Computed properties of Zr2AgGa (Fm-3m)

This crystal was modelled from Sc2AgGa (Fm-3m) by replacing Sc by Zr.

Our DFT code relaxed the cell in r2SCAN, with our DFT code's soft PAW datasets, plane waves to 500 eV, Gaussian smearing of 0.1 eV. A copy was also relaxed with PBEsol (our DFT code) and the machine-learned potential PET-MAD-S 1.6.

Computing times, on virtual CPUs of a shared AMD EPYC server
Method | k-points | One run
r2SCAN (our DFT code) | 9×9×9 | 25 s on 1 CPU
r2SCAN (GPAW) | 9×9×9 | not given
PBEsol (our DFT code) | 9×9×9 | 16 s on 1 CPU
rMS-RPBEl (VASP) | 9×9×9 | not given
r2SCAN+rVV10 (VASP) | 9×9×9 | not given
HSE06 (VASP) | 5×5×5 | not given
N12-SX (VASP) | 5×5×5 | not given
PET-MAD-S 1.6 | n/a | under 1 s on 1 CPU
One run is the wall time to compute the 4-atom cell from scratch, at fixed geometry with those k-points, plus any analysis of its bands, orbitals and charges, which differs between methods.

Property | Method and value
Formation energy (eV/atom) | r2SCAN gives −0.318, PBEsol gives −0.325, PET-MAD-S 1.6 gives −0.279
Volume per atom (Å³) | r2SCAN gives 19.45, PBEsol gives 18.92, PET-MAD-S 1.6 gives 19.31
Bulk modulus (GPa) | PBEsol gives 124
Shear modulus (GPa) | PBEsol gives 27
Highest TO phonon at Γ (cm⁻¹) | PBEsol gives 190, PET-MAD-S 1.6 gives 182

It has no band gap in r2SCAN.

At 0 K, PBEsol finds no imaginary vibration at the zone centre, though PET-MAD-S 1.6 finds it unstable against strain.

data_Zr2AgGa
_symmetry_space_group_name_H-M 'Fm-3m'
_symmetry_Int_Tables_number 225
_cell_length_a 6.776
_cell_length_b 6.776
_cell_length_c 6.776
_cell_angle_alpha 90
_cell_angle_beta 90
_cell_angle_gamma 90
loop_
_atom_site_label
_atom_site_fract_x
_atom_site_fract_y
_atom_site_fract_z
Zr1 0.25 0.25 0.25
Ga1 0 0 0.5
Ag1 0 0 0